Relaxed structures: Zn6SeTe5

In Zn6SeTe5, every Zn atom was replaced by Cd or Hg. Each began in the structure of Zn6SeTe5, and the atoms and the lattice relaxed within its symmetry.

Cd6SeTe5 (P3m1), relaxed in PBEsol (Quantum ESPRESSO):
{"group": "P3m1", "cell": {"a": 4.548, "c": 22.334}, "sites": [["Cd", "1b", "1/3", "2/3", 0.0018], ["Cd", "1b", "1/3", "2/3", 0.3416], ["Cd", "1b", "1/3", "2/3", 0.662], ["Cd", "1c", "2/3", "1/3", 0.1717], ["Cd", "1c", "2/3", "1/3", 0.4916], ["Cd", "1c", "2/3", "1/3", 0.8319], ["Se", "1b", "1/3", "2/3", 0.46], ["Te", "1b", "1/3", "2/3", 0.1278], ["Te", "1b", "1/3", "2/3", 0.788], ["Te", "1c", "2/3", "1/3", 0.2977], ["Te", "1c", "2/3", "1/3", 0.6182], ["Te", "1c", "2/3", "1/3", 0.9579]]}

Hg6SeTe5 (P3m1), relaxed in PBEsol (Quantum ESPRESSO):
{"group": "P3m1", "cell": {"a": 4.567, "c": 22.463}, "sites": [["Hg", "1b", "1/3", "2/3", 0.0019], ["Hg", "1b", "1/3", "2/3", 0.341], ["Hg", "1b", "1/3", "2/3", 0.6623], ["Hg", "1c", "2/3", "1/3", 0.1717], ["Hg", "1c", "2/3", "1/3", 0.4918], ["Hg", "1c", "2/3", "1/3", 0.8321], ["Se", "1b", "1/3", "2/3", 0.4597], ["Te", "1b", "1/3", "2/3", 0.1276], ["Te", "1b", "1/3", "2/3", 0.7882], ["Te", "1c", "2/3", "1/3", 0.2972], ["Te", "1c", "2/3", "1/3", 0.6186], ["Te", "1c", "2/3", "1/3", 0.9579]]}
